Relaxed structures: FeSbTe

Films of FeSbTe with (001) faces were cut to different thicknesses. Each has the bulk's composition, and bare surfaces. The in-plane lattice was held at the bulk's, and all atoms relaxed.

FeSbTe (P21/c), relaxed in PBEsol:
{"group": "P2_1/c", "cell": {"a": 6.435, "b": 6.283, "c": 6.465, "beta": 114.92}, "sites": [["Fe", "4e", 0.2223, 0.5009, 0.7086], ["Sb", "4e", 0.3618, 0.1453, 0.6195], ["Te", "4e", 0.1498, 0.641, 0.3278]]}

The (001) surface of FeSbTe (P21/c), 5.9 Å film, spin-polarized, relaxed in PBEsol:
12
Lattice="6.2826 0.0034 0 -0.003 6.4352 0 0 0 17.4608" pbc="T T F"
Te 0.402 1.082 6.687
Sb 1.434 4.226 7.021
Te 3.595 6.32 7.007
Sb 4.841 3.093 7.829
Fe 2.42 2.063 8.017
Fe 5.74 5.542 8.029
Fe 3.87 0.661 9.443
Fe 0.547 3.618 9.431
Sb 1.446 6.067 9.631
Sb 4.853 4.933 10.44
Te 2.692 2.84 10.454
Te 5.888 1.642 10.773

The (001) surface of FeSbTe (P21/c), 11.7 Å film, relaxed in PBEsol:
24
Lattice="6.2826 0.0034 0 -0.003 6.4352 0 0 0 23.3238" pbc="T T F"
Te 0.874 1.203 6.724
Sb 2.151 4.337 6.814
Fe 3.048 2.169 7.549
Fe 0.055 5.426 7.489
Te 4.035 6.356 7.744
Sb 5.306 3.189 7.795
Sb 0.981 6.044 9.63
Te 2.233 2.872 9.69
Fe 3.189 0.636 10.027
Fe 6.266 3.817 10.088
Te 5.438 1.524 10.786
Sb 4.053 4.806 10.857
Sb 2.245 0.639 12.467
Te 0.86 3.921 12.537
Fe 0.032 1.628 13.235
Fe 3.108 4.81 13.297
Te 4.064 2.573 13.634
Sb 5.314 5.836 13.694
Sb 0.992 2.256 15.529
Te 2.26 5.525 15.58
Fe 6.243 0.019 15.835
Fe 3.25 3.276 15.775
Sb 4.146 1.108 16.51
Te 5.423 4.242 16.6

The (001) surface of FeSbTe (P21/c), 17.6 Å film, spin-polarized, relaxed in PBEsol:
36
Lattice="6.2826 0.0034 0 -0.003 6.4352 0 0 0 29.1867" pbc="T T F"
Te 0.86 1.162 6.731
Sb 2.147 4.228 6.786
Fe 0.037 5.341 7.388
Fe 3.035 2.089 7.606
Te 4.011 6.263 7.673
Sb 5.316 3.107 7.845
Sb 0.988 5.817 9.587
Te 2.251 2.745 9.765
Fe 3.178 0.479 9.989
Fe 0.007 3.602 10.392
Te 5.404 1.306 10.654
Sb 4.066 4.71 10.945
Sb 2.26 0.725 12.399
Te 0.893 4.15 12.654
Fe 0.012 1.86 12.896
Fe 3.145 4.936 13.367
Te 4.053 2.658 13.594
Sb 5.378 6.084 13.881
Sb 0.927 2.082 15.306
Te 2.252 5.508 15.592
Fe 3.161 3.23 15.819
Fe 0.011 6.303 16.29
Te 5.412 4.016 16.533
Sb 4.049 1.006 16.788
Sb 2.24 3.456 18.242
Te 0.905 0.425 18.533
Fe 0.016 4.561 18.794
Fe 3.131 1.252 19.198
Te 4.054 5.421 19.422
Sb 5.318 2.349 19.6
Sb 0.989 5.059 21.342
Te 2.294 1.903 21.514
Fe 3.271 6.077 21.581
Fe 6.268 2.825 21.799
Sb 4.159 3.938 22.401
Te 5.449 0.569 22.456
